Relaxed structures: Si18C17N

A second N atom was put on C sites at different distances from the first, in N-doped SiC. All runs used one cell of 36 atoms, in which the atoms and the lattice relaxed.

Si18C17N (R3m), relaxed in LDA:
{"group": "R3m", "cell": {"a": 9.173, "c": 14.976}, "sites": [["C", "3a", 0, 0, 0.5141], ["C", "3a", 0, 0, 0.8476], ["C", "9b", 0.2208, 0.1104, 0.3464], ["C", "9b", 0.2217, 0.1108, 0.0153], ["C", "9b", 0.222, 0.111, 0.6808], ["C", "18c", 0.0006, 0.3348, 0.8473], ["N", "3a", 0, 0, 0.1802], ["Si", "3a", 0, 0, 0.0541], ["Si", "3a", 0, 0, 0.3892], ["Si", "3a", 0, 0, 0.7221], ["Si", "9b", 0.2207, 0.4414, 0.8887], ["Si", "9b", 0.2215, 0.1107, 0.8891], ["Si", "9b", 0.2216, 0.1108, 0.5556], ["Si", "18c", 0.0003, 0.3342, 0.0552]]}

Si9C8N (Cm), close pair, relaxed in LDA:
{"group": "Cm", "cell": {"a": 11.304, "b": 9.159, "c": 7.256, "beta": 105.72}, "sites": [["C", "2a", 0.1519, 0, 0.8488], ["C", "2a", 0.2645, 0.5, 0.5666], ["C", "2a", 0.4305, 0, 0.9034], ["C", "2a", 0.4861, 0, 0.5137], ["C", "4b", 0.0984, 0.3335, 0.2351], ["C", "4b", 0.1532, 0.3346, 0.8469], ["C", "4b", 0.2638, 0.1655, 0.5687], ["C", "4b", 0.3188, 0.1671, 0.1818], ["C", "4b", 0.4307, 0.334, 0.9061], ["C", "4b", 0.486, 0.3347, 0.5101], ["N", "2a", 0.0973, 0, 0.2359], ["N", "2a", 0.3218, 0.5, 0.1795], ["Si", "2a", 0.0548, 0.5, 0.7778], ["Si", "2a", 0.1104, 0.5, 0.3903], ["Si", "2a", 0.2229, 0, 0.1099], ["Si", "2a", 0.278, 0, 0.7237], ["Si", "2a", 0.3891, 0.5, 0.4462], ["Si", "2a", 0.444, 0.5, 0.0544], ["Si", "4b", 0.0556, 0.1666, 0.7794], ["Si", "4b", 0.1115, 0.1699, 0.3897], ["Si", "4b", 0.2209, 0.3305, 0.1095], ["Si", "4b", 0.2772, 0.334, 0.7213], ["Si", "4b", 0.3892, 0.1664, 0.4452], ["Si", "4b", 0.4442, 0.166, 0.0563]]}

Si9C8N (Cm), middle pair, relaxed in LDA:
{"group": "Cm", "cell": {"a": 11.294, "b": 9.144, "c": 7.263, "beta": 105.65}, "sites": [["C", "2a", 0.0148, 0.5, 0.1512], ["C", "2a", 0.2358, 0, 0.0999], ["C", "2a", 0.3456, 0.5, 0.8189], ["C", "2a", 0.4037, 0.5, 0.43], ["C", "4b", 0.0143, 0.1666, 0.1548], ["C", "4b", 0.0706, 0.1671, 0.7634], ["C", "4b", 0.1793, 0.3333, 0.4871], ["C", "4b", 0.2351, 0.3335, 0.0958], ["C", "4b", 0.3482, 0.1649, 0.8185], ["C", "4b", 0.4012, 0.1645, 0.4317], ["N", "2a", 0.0687, 0.5, 0.7645], ["N", "2a", 0.1795, 0, 0.4873], ["Si", "2a", 0.0544, 0, 0.6102], ["Si", "2a", 0.1099, 0, 0.2196], ["Si", "2a", 0.2239, 0.5, 0.9469], ["Si", "2a", 0.2793, 0.5, 0.555], ["Si", "2a", 0.3897, 0, 0.2762], ["Si", "2a", 0.4442, 0, 0.8902], ["Si", "4b", 0.0546, 0.3312, 0.6086], ["Si", "4b", 0.1113, 0.3333, 0.2218], ["Si", "4b", 0.2232, 0.1661, 0.9458], ["Si", "4b", 0.2784, 0.1691, 0.5565], ["Si", "4b", 0.3893, 0.3333, 0.2779], ["Si", "4b", 0.4447, 0.3342, 0.8881]]}

Si9C8N (R3m), far pair, relaxed in LDA:
{"group": "R3m", "cell": {"a": 9.147, "c": 14.982}, "sites": [["C", "3a", 0, 0, 0.5139], ["C", "9b", 0.2205, 0.1103, 0.0141], ["C", "9b", 0.2208, 0.1104, 0.3462], ["C", "9b", 0.2215, 0.1108, 0.6817], ["C", "18c", 0.0012, 0.3341, 0.8469], ["N", "3a", 0, 0, 0.1802], ["N", "3a", 0, 0, 0.8465], ["Si", "3a", 0, 0, 0.0555], ["Si", "3a", 0, 0, 0.3893], ["Si", "3a", 0, 0, 0.7212], ["Si", "9b", 0.2205, 0.1103, 0.5562], ["Si", "9b", 0.2207, 0.4413, 0.889], ["Si", "9b", 0.2211, 0.4423, 0.5562], ["Si", "18c", 0.0005, 0.3336, 0.0553]]}
